Relaxed structures: Ta2O5

In Ta2O5, a fraction x of the Ta atoms was replaced by V. Every composition used one cell of 14 atoms with 4 of these sites, and the atoms and the lattice relaxed.

Ta2O5 (C2/c), relaxed in BEEF-vdW (VASP):
{"group": "C2/c", "cell": {"a": 12.943, "b": 4.928, "c": 5.61, "beta": 103.22}, "sites": [["O", "4e", 0, 0.108, 0.25], ["O", "8f", 0.1113, 0.4477, 0.9808], ["O", "8f", 0.2045, 0.0687, 0.628], ["Ta", "8f", 0.1408, 0.2466, 0.2663]]}

Ta3VO10 (P1), relaxed in BEEF-vdW (VASP):
14
Lattice="6.3515 -2.3946 0.0642 6.3852 2.4838 0.0509 -1.31 -0.024 5.4167" pbc="T T T"
O 4.96 -0.259 0.188
O 2.423 0.349 0.711
Ta 4.258 1.246 1.275
Ta 7.857 1.32 1.438
O 6.033 1.956 1.409
O 9.599 0.412 2.129
O 7.126 -0.247 2.774
O 4.253 0.28 2.864
O 1.734 -0.26 3.473
Ta 3.619 -1.241 4.026
O 5.464 -1.853 4.119
V 7.136 -1.188 4.142
O 9 -0.293 4.806
O 6.525 0.233 5.369

TaVO5 (P-1), relaxed in HSE06 (our DFT code):
{"group": "P-1", "cell": {"a": 4.786, "b": 5.427, "c": 6.532, "alpha": 101.61, "beta": 109.18, "gamma": 92.2}, "sites": [["O", "2i", 0.1224, 0.2461, 0.0149], ["O", "2i", 0.1406, 0.1302, 0.4108], ["O", "2i", 0.279, 0.6273, 0.4051], ["O", "2i", 0.3416, 0.5272, 0.7809], ["O", "2i", 0.4539, 0.9987, 0.7777], ["Ta", "2i", 0.0733, 0.237, 0.7065], ["V", "2i", 0.4044, 0.2624, 0.2687]]}

TaVO5 (P-1), relaxed in r2SCAN (our DFT code):
{"group": "P-1", "cell": {"a": 4.769, "b": 5.414, "c": 6.545, "alpha": 102.04, "beta": 109.26, "gamma": 91.81}, "sites": [["O", "2i", 0.1169, 0.2479, 0.0166], ["O", "2i", 0.1407, 0.1319, 0.4111], ["O", "2i", 0.2825, 0.629, 0.4073], ["O", "2i", 0.34, 0.5315, 0.7832], ["O", "2i", 0.4535, 0.0072, 0.7797], ["Ta", "2i", 0.0775, 0.2392, 0.711], ["V", "2i", 0.4027, 0.2597, 0.2723]]}

TaVO5 (P-1), relaxed in BEEF-vdW (VASP):
{"group": "P-1", "cell": {"a": 4.842, "b": 5.52, "c": 6.636, "alpha": 101.4, "beta": 109.34, "gamma": 92.22}, "sites": [["O", "2i", 0.1195, 0.2461, 0.0127], ["O", "2i", 0.1405, 0.131, 0.4104], ["O", "2i", 0.2762, 0.6288, 0.4047], ["O", "2i", 0.3423, 0.5268, 0.7803], ["O", "2i", 0.4546, 0.0018, 0.7786], ["Ta", "2i", 0.0782, 0.2394, 0.7067], ["V", "2i", 0.3982, 0.259, 0.2693]]}

TaVO5 (P-1), relaxed in r2SCAN+D3(BJ) (our DFT code):
{"group": "P-1", "cell": {"a": 4.751, "b": 5.39, "c": 6.528, "alpha": 102.35, "beta": 109.25, "gamma": 91.69}, "sites": [["O", "2i", 0.1143, 0.2486, 0.0177], ["O", "2i", 0.1401, 0.1323, 0.4112], ["O", "2i", 0.2848, 0.6293, 0.4082], ["O", "2i", 0.3389, 0.5349, 0.7849], ["O", "2i", 0.4551, 0.0112, 0.7811], ["Ta", "2i", 0.0779, 0.2405, 0.7127], ["V", "2i", 0.4028, 0.2585, 0.273]]}

TaVO5 (P-1), relaxed in PBE0 (our DFT code):
{"group": "P-1", "cell": {"a": 4.785, "b": 5.427, "c": 6.531, "alpha": 101.62, "beta": 109.18, "gamma": 92.21}, "sites": [["O", "2i", 0.122, 0.2461, 0.015], ["O", "2i", 0.1405, 0.1302, 0.4108], ["O", "2i", 0.2792, 0.6272, 0.4051], ["O", "2i", 0.3417, 0.5276, 0.7811], ["O", "2i", 0.4543, 0.9989, 0.7779], ["Ta", "2i", 0.0733, 0.2375, 0.7065], ["V", "2i", 0.404, 0.2621, 0.2686]]}

TaV3O10 (P1), relaxed in PBEsol (our DFT code):
14
Lattice="6.1196 -2.415 0.0178 6.0748 2.2975 0.0427 -1.2751 0.0398 5.2039" pbc="T T T"
O 4.733 -0.365 0.086
O 2.289 0.273 0.685
Ta 4.031 1.227 1.249
V 7.51 1.125 1.324
O 5.839 1.767 1.351
O 9.168 0.302 2.015
O 6.818 -0.317 2.581
O 4.046 0.187 2.794
O 1.588 -0.262 3.304
O 5.138 -1.845 3.944
V 6.958 -1.277 3.901
V 3.571 -1.199 3.869
O 8.566 -0.396 4.543
O 6.179 0.234 5.205

TaV3O10 (P1), relaxed in BEEF-vdW (VASP):
14
Lattice="6.2103 -2.4693 0.0154 6.1569 2.3291 0.0663 -1.2845 0.0707 5.3412" pbc="T T T"
O 4.807 -0.39 0.069
O 2.322 0.269 0.721
Ta 4.069 1.245 1.303
V 7.606 1.133 1.363
O 5.902 1.77 1.404
O 9.317 0.275 2.064
O 6.931 -0.316 2.67
O 4.1 0.188 2.857
O 1.592 -0.222 3.4
V 7.094 -1.281 4.002
V 3.655 -1.198 3.987
O 5.224 -1.857 4.064
O 8.699 -0.395 4.692
O 6.261 0.291 5.364

V2O5 (C2/c), relaxed in BEEF-vdW (VASP):
{"group": "C2/c", "cell": {"a": 11.971, "b": 4.72, "c": 5.502, "beta": 103.39}, "sites": [["O", "4e", 0, 0.1187, 0.25], ["O", "8f", 0.11, 0.4384, 0.9853], ["O", "8f", 0.2041, 0.0639, 0.6351], ["V", "8f", 0.1418, 0.2416, 0.2384]]}
